Relaxed structures: Sc2Mn3Fe

One point defect at a time was put into Sc2Mn3Fe: Sc-on-Fe antisite; Mn-on-Fe antisite. The perfect cell has 36 atoms. Its lattice was held, and the atoms relaxed.

Sc2Mn3Fe (P63/mmc), spin-polarized, relaxed in r2SCAN:
{"group": "P6_3/mmc", "cell": {"a": 4.848, "c": 8.297}, "sites": [["Fe", "2a", 0, 0, 0], ["Mn", "6h", 0.1701, 0.3402, 0.25], ["Sc", "4f", "1/3", "2/3", 0.5663]]}

A neutral Sc-on-Fe antisite in Sc2Mn3Fe (P63/mmc), 36-atom cell, spin-polarized, relaxed in r2SCAN:
{"group": "P-31m", "cell": {"a": 8.398, "c": 8.297}, "sites": [["Fe", "1b", 0, 0, 0.5], ["Fe", "2c", "1/3", "2/3", 0], ["Fe", "2d", "1/3", "2/3", 0.5], ["Mn", "6k", 0, 0.1743, 0.7389], ["Mn", "12l", 0.1636, 0.4992, 0.749], ["Sc", "1a", 0, 0, 0], ["Sc", "6k", 0, 0.3361, 0.4349], ["Sc", "6k", 0, 0.3428, 0.0686]]}

A neutral Sc-on-Fe antisite in Sc2Mn3Fe (P63/mmc), 36-atom cell, spin-polarized, relaxed in PBEsol:
{"group": "P-31m", "cell": {"a": 8.231, "c": 8.138}, "sites": [["Fe", "1b", 0, 0, 0.5], ["Fe", "2c", "1/3", "2/3", 0], ["Fe", "2d", "1/3", "2/3", 0.5], ["Mn", "6k", 0, 0.1768, 0.739], ["Mn", "12l", 0.1654, 0.4973, 0.7494], ["Sc", "1a", 0, 0, 0], ["Sc", "6k", 0, 0.3357, 0.4376], ["Sc", "6k", 0, 0.342, 0.0672]]}

A neutral Mn-on-Fe antisite in Sc2Mn3Fe (P63/mmc), 36-atom cell, spin-polarized, relaxed in r2SCAN (doubtful):
{"group": "P-31m", "cell": {"a": 8.398, "c": 8.297}, "sites": [["Fe", "1b", 0, 0, 0.5], ["Fe", "2c", "1/3", "2/3", 0], ["Fe", "2d", "1/3", "2/3", 0.5], ["Mn", "1a", 0, 0, 0], ["Mn", "6k", 0, 0.1726, 0.7455], ["Mn", "12l", 0.1716, 0.4956, 0.7505], ["Sc", "6k", 0, 0.3356, 0.4355], ["Sc", "6k", 0, 0.3388, 0.0663]]}

A neutral Mn-on-Fe antisite in Sc2Mn3Fe (P63/mmc), 36-atom cell, spin-polarized, relaxed in PBEsol:
{"group": "P-31m", "cell": {"a": 8.231, "c": 8.138}, "sites": [["Fe", "1b", 0, 0, 0.5], ["Fe", "2c", "1/3", "2/3", 0], ["Fe", "2d", "1/3", "2/3", 0.5], ["Mn", "1a", 0, 0, 0], ["Mn", "6k", 0, 0.1706, 0.7502], ["Mn", "12l", 0.1634, 0.4963, 0.75], ["Sc", "6k", 0, 0.3334, 0.4369], ["Sc", "6k", 0, 0.3343, 0.0637]]}
